Relaxed structures: CaO4

Films of CaO4 with (110) faces were cut to different thicknesses. Each has the bulk's composition, and bare surfaces. The in-plane lattice was held at the bulk's, and all atoms relaxed.

CaO4 (P2/m), relaxed in PBEsol (VASP):
{"group": "P2/m", "cell": {"a": 3.203, "b": 3.216, "c": 6.165, "beta": 96.78}, "sites": [["Ca", "1a", 0, 0, 0], ["O", "2m", 0.1344, 0, 0.4347], ["O", "2n", 0.4742, 0.5, 0.8789]]}

The (110) surface of CaO4 (P2/m), 9.1 Å film, relaxed in PBEsol (VASP):
20
Lattice="6.1694 0.0089 0 -0.3852 4.5219 0 0 0 20.4387" pbc="T T F"
O 2.466 2.376 5.939
O 3.719 2.331 6.08
O 0.822 0.069 6.745
Ca -0.128 2.261 6.778
O 5.199 4.476 7.018
O 0.914 2.332 8.93
Ca 0.586 0.029 9.109
O 3.052 0.168 9.069
O 5.612 2.197 9.065
O 3.538 4.193 9.818
O 3.033 2.645 10.62
Ca 0.201 2.279 11.329
O 1.345 0.119 11.374
O 3.905 2.148 11.37
O 5.657 4.507 11.509
O 1.372 2.362 13.421
Ca 0.915 0.047 13.66
O -0.035 2.239 13.694
O 2.852 4.507 14.358
O 4.105 4.462 14.5
